Relaxed structures: AgInSe2

One point defect at a time was put into AgInSe2: Ag-on-Se antisite; Se-on-Ag antisite; In interstitial. The perfect cell has 32 atoms. Its lattice was held, and the atoms relaxed.

A neutral Ag-on-Se antisite in AgInSe2 (I-42d), 32-atom cell, relaxed in r2SCAN (VASP):
32
Lattice="6.1481 -6.1481 0 -6.1481 -6.1481 0 6.1481 0 -11.881" pbc="T T T"
Ag 6.323 -6.356 -11.872
In 3.052 -9.199 -11.846
Se 4.523 -10.919 -10.501
Se 4.73 -4.701 -10.502
Se 7.779 -7.912 -10.289
Se 1.726 -7.616 -10.267
Ag 5.712 -9.081 -9.138
Ag 6.148 -3.051 -9.034
In 9.173 -6.184 -8.881
In 3.07 -5.817 -8.735
Se 4.672 -1.459 -7.467
Se 4.55 -7.607 -7.384
Se 7.685 -4.627 -7.426
Ag 1.537 -3.999 -7.426
In 0.004 -5.817 -6.116
In 6.198 -6.184 -5.97
Ag 3.074 -9.199 -5.818
Ag 3.51 -2.933 -5.713
Se 1.349 -7.616 -4.585
Se 1.443 -1.764 -4.562
Se 4.699 -4.771 -4.351
Se -1.656 -4.701 -4.349
In 0.022 -9.199 -3.005
Ag -3.249 -6.356 -2.98
Ag 2.901 -6.285 -2.965
In -0.111 -3.175 -2.947
Se 1.548 -10.723 -1.512
Se -1.537 -7.756 -1.485
Se 4.611 -7.698 -1.485
Se 1.526 -4.575 -1.458
Ag -5.975 -6.285 -0.005
In -2.963 -3.175 -0.024

A neutral Ag-on-Se antisite in AgInSe2 (I-42d), 32-atom cell, relaxed in PBEsol (VASP):
32
Lattice="6.0646 -6.0646 0 -6.0646 -6.0646 0 6.0646 0 -11.8835" pbc="T T T"
In 3.011 -9.081 -11.838
Ag 6.171 -6.283 -11.81
Se 4.545 -10.716 -10.471
Se 4.618 -4.679 -10.437
Se 7.702 -7.762 -10.3
Se 1.57 -7.53 -10.324
Ag 5.682 -8.832 -9.166
Ag 6.07 -3.086 -9.029
In 9.122 -6.083 -8.855
In 2.889 -5.808 -8.76
Se 4.691 -1.483 -7.46
Se 4.406 -7.548 -7.394
Se 7.581 -4.551 -7.427
Ag 1.516 -3.89 -7.427
In 0.143 -5.808 -6.095
In 6.039 -6.083 -5.999
Ag 3.027 -9.151 -5.825
Ag 3.415 -2.767 -5.688
Se 1.395 -1.698 -4.554
Se 1.462 -7.53 -4.531
Se -1.585 -4.679 -4.417
Se 4.551 -4.651 -4.383
In 0.022 -9.081 -3.016
Ag -3.139 -6.283 -3.044
Ag 2.912 -6.127 -2.914
In -0.1 -3.16 -2.936
Se 1.556 -10.644 -1.574
Se -1.516 -7.621 -1.485
Se 4.548 -7.584 -1.485
Se 1.476 -4.58 -1.397
Ag -5.944 -6.127 -0.057
In -2.932 -3.16 -0.035

A neutral Se-on-Ag antisite in AgInSe2 (I-42d), 32-atom cell, spin-polarized, relaxed in r2SCAN (VASP):
32
Lattice="6.1481 -6.1481 0 -6.1481 -6.1481 0 6.1481 0 -11.881" pbc="T T T"
In 3.087 -9.096 -11.785
Ag 6.011 -6.229 -11.832
In 2.979 -3.307 -11.769
Se 1.558 -7.443 -10.526
Se 7.821 -7.622 -10.428
Se 4.646 -10.553 -10.286
Se 4.658 -4.577 -10.263
Ag 6.424 -2.943 -8.966
In 3.125 -6.194 -8.882
In 9.338 -6.096 -8.922
Ag 6.381 -9.111 -8.811
Se 4.673 -1.542 -7.475
Se 4.637 -7.699 -7.372
Se 1.6 -4.705 -7.362
Se 7.727 -4.671 -7.422
Ag 3.004 -9.21 -5.862
In 0.036 -6.242 -5.938
In 6.161 -6.155 -5.939
Ag 3.076 -3.019 -5.941
Se -1.432 -4.638 -4.504
Se 4.732 -4.537 -4.476
Se 1.586 -1.449 -4.414
Se 1.578 -7.602 -4.323
In 0.216 -3.194 -3.09
In 0.099 -9.235 -2.896
Ag -3.079 -5.903 -2.847
Ag 3.18 -5.861 -2.81
Se 4.258 -8.248 -1.902
Se -1.566 -7.725 -1.55
Se 1.323 -10.876 -1.284
Se 1.5 -4.536 -1.311
Se 4.74 -6.361 -0.441

A neutral Se-on-Ag antisite in AgInSe2 (I-42d), 32-atom cell, spin-polarized, relaxed in PBEsol (VASP):
32
Lattice="6.0646 -6.0646 0 -6.0646 -6.0646 0 6.0646 0 -11.8835" pbc="T T T"
In 3.028 -8.951 -11.811
Ag 5.941 -6.143 -11.836
In 2.963 -3.279 -11.802
Se 1.471 -7.314 -10.558
Se 7.699 -7.521 -10.449
Se 4.607 -10.391 -10.294
Se 4.639 -4.526 -10.266
Ag 6.319 -2.885 -8.99
In 3.07 -6.116 -8.894
In 9.205 -6.016 -8.912
Ag 6.307 -8.971 -8.826
Se 4.61 -1.562 -7.475
Se 4.57 -7.641 -7.387
Se 1.567 -4.61 -7.369
Se 7.612 -4.551 -7.433
In 6.074 -6.072 -5.951
Ag 2.973 -9.093 -5.859
In 0.032 -6.165 -5.921
Ag 3.04 -2.998 -5.947
Se -1.467 -4.588 -4.483
Se 4.638 -4.475 -4.47
Se 1.606 -1.434 -4.437
Se 1.622 -7.489 -4.316
In 0.217 -3.159 -3.095
In 0.123 -9.113 -2.898
Ag -3.086 -5.842 -2.84
Ag 3.194 -5.803 -2.779
Se 4.215 -8.105 -1.904
Se -1.536 -7.575 -1.561
Se 1.265 -10.789 -1.255
Se 1.495 -4.526 -1.323
Se 4.651 -6.205 -0.332

A neutral In interstitial in AgInSe2 (I-42d), 32-atom cell, relaxed in r2SCAN (VASP):
33
Lattice="6.1481 -6.1481 0 -6.1481 -6.1481 0 6.1481 0 -11.881" pbc="T T T"
In 9.17 -9.045 -11.804
Ag 6.178 -0.134 -11.772
In 3.19 -9.383 -11.684
Se 4.655 -4.619 -10.631
Se 1.701 -7.727 -10.348
Se 4.752 -10.832 -10.197
Se 7.718 -7.732 -10.15
In 3.284 -6.121 -9.032
Ag 6.251 -3.248 -9.038
In 9.362 -6.219 -8.815
Ag 6.311 -9.409 -8.594
Se 4.604 -7.727 -7.488
Se 4.772 -1.669 -7.47
Se 7.662 -4.808 -7.428
Se 1.94 -4.689 -7.355
In 0.282 -6.292 -6.154
Ag 2.831 -9.173 -6.038
In 6.045 -6.257 -5.93
Ag 2.966 -2.628 -5.781
Se -1.075 -4.307 -5.197
Ag -2.981 -5.902 -4.77
Se 4.655 -4.466 -4.633
Se 1.596 -7.643 -4.349
Se 1.323 -1.414 -4.189
Ag 3.297 -6.011 -3.076
In 0.109 -9.355 -3.045
In -0.188 -3.362 -2.691
In -2.066 -5.471 -2.072
Se 4.554 -7.603 -1.433
Se 1.785 -4.644 -1.418
Se 1.521 -10.729 -1.323
Se -1.338 -7.992 -1.325
Ag 0.293 -6.265 -0.018

A neutral In interstitial in AgInSe2 (I-42d), 32-atom cell, relaxed in PBEsol (VASP):
33
Lattice="6.0646 -6.0646 0 -6.0646 -6.0646 0 6.0646 0 -11.8835" pbc="T T T"
In 9.025 -8.948 -11.811
Ag 6.039 -0.171 -11.765
In 3.124 -9.289 -11.66
Se 4.64 -4.533 -10.61
Se 1.646 -7.608 -10.34
Se 4.739 -10.681 -10.179
Se 7.555 -7.606 -10.188
In 3.262 -6.032 -9.016
Ag 6.187 -3.186 -9.011
In 9.226 -6.142 -8.833
Ag 6.289 -9.277 -8.607
Se 4.535 -7.699 -7.49
Se 4.711 -1.663 -7.465
Se 7.55 -4.731 -7.414
Se 1.955 -4.584 -7.317
In 0.29 -6.2 -6.133
Ag 2.805 -9.08 -6.009
In 5.945 -6.205 -5.921
Ag 2.946 -2.527 -5.768
Se -0.963 -4.132 -5.195
Ag -2.903 -5.717 -4.885
Se 4.54 -4.402 -4.653
Se 1.608 -7.558 -4.338
Se 1.384 -1.315 -4.151
Ag 3.247 -5.92 -3.085
In 0.104 -9.264 -3.043
In -0.098 -3.291 -2.677
In -2.056 -5.367 -2.163
Se 4.475 -7.5 -1.458
Se -1.413 -7.902 -1.387
Se 1.746 -4.699 -1.367
Se 1.466 -10.651 -1.298
Ag 0.124 -6.242 -0.053
